Relaxed structures: Rb2TlScCl6

In Rb2TlScCl6, every Sc atom was replaced by Al, Ga or Lu. Each began in the structure of Rb2TlScCl6, and the atoms and the lattice relaxed within its symmetry.

Rb2TlAlCl6 (P4/mmm), unstable to distortion according to a learned potential, relaxed in PBEsol (VASP):
{"group": "P4/mmm", "cell": {"a": 5.416, "c": 10.361}, "sites": [["Al", "1a", 0, 0, 0], ["Cl", "2e", 0, 0.5, 0.5], ["Cl", "2f", 0, 0.5, 0], ["Cl", "2g", 0, 0, 0.2098], ["Rb", "2h", 0.5, 0.5, 0.2718], ["Tl", "1b", 0, 0, 0.5]]}

Rb2TlAlCl6 (P4/mmm), unstable to distortion according to a learned potential, relaxed in rev-vdW-DF2 (CP2K):
{"group": "P4/mmm", "cell": {"a": 5.499, "c": 10.423}, "sites": [["Al", "1a", 0, 0, 0], ["Cl", "2e", 0, 0.5, 0.5], ["Cl", "2f", 0, 0.5, 0], ["Cl", "2g", 0, 0, 0.2084], ["Rb", "2h", 0.5, 0.5, 0.2675], ["Tl", "1b", 0, 0, 0.5]]}

Rb2TlGaCl6 (P4/mmm), unstable to distortion according to a learned potential, relaxed in PBEsol (VASP):
{"group": "P4/mmm", "cell": {"a": 5.352, "c": 10.324}, "sites": [["Cl", "2e", 0, 0.5, 0.5], ["Cl", "2f", 0, 0.5, 0], ["Cl", "2g", 0, 0, 0.2247], ["Ga", "1a", 0, 0, 0], ["Rb", "2h", 0.5, 0.5, 0.246], ["Tl", "1b", 0, 0, 0.5]]}

Rb2TlGaCl6 (P4/mmm), unstable to distortion according to a learned potential, relaxed in rev-vdW-DF2 (CP2K):
{"group": "P4/mmm", "cell": {"a": 5.418, "c": 10.469}, "sites": [["Cl", "2e", 0, 0.5, 0.5], ["Cl", "2f", 0, 0.5, 0], ["Cl", "2g", 0, 0, 0.2248], ["Ga", "1a", 0, 0, 0], ["Rb", "2h", 0.5, 0.5, 0.2436], ["Tl", "1b", 0, 0, 0.5]]}

Rb2TlLuCl6 (P4/mmm), unstable to distortion according to a learned potential, relaxed in PBEsol (VASP):
{"group": "P4/mmm", "cell": {"a": 5.525, "c": 11.349}, "sites": [["Cl", "2e", 0, 0.5, 0.5], ["Cl", "2f", 0, 0.5, 0], ["Cl", "2g", 0, 0, 0.2191], ["Lu", "1a", 0, 0, 0], ["Rb", "2h", 0.5, 0.5, 0.3208], ["Tl", "1b", 0, 0, 0.5]]}

Rb2TlLuCl6 (P4/mmm), unstable to distortion according to a learned potential, relaxed in rev-vdW-DF2 (CP2K):
{"group": "P4/mmm", "cell": {"a": 5.578, "c": 11.396}, "sites": [["Cl", "2e", 0, 0.5, 0.5], ["Cl", "2f", 0, 0.5, 0], ["Cl", "2g", 0, 0, 0.2184], ["Lu", "1a", 0, 0, 0], ["Rb", "2h", 0.5, 0.5, 0.3146], ["Tl", "1b", 0, 0, 0.5]]}
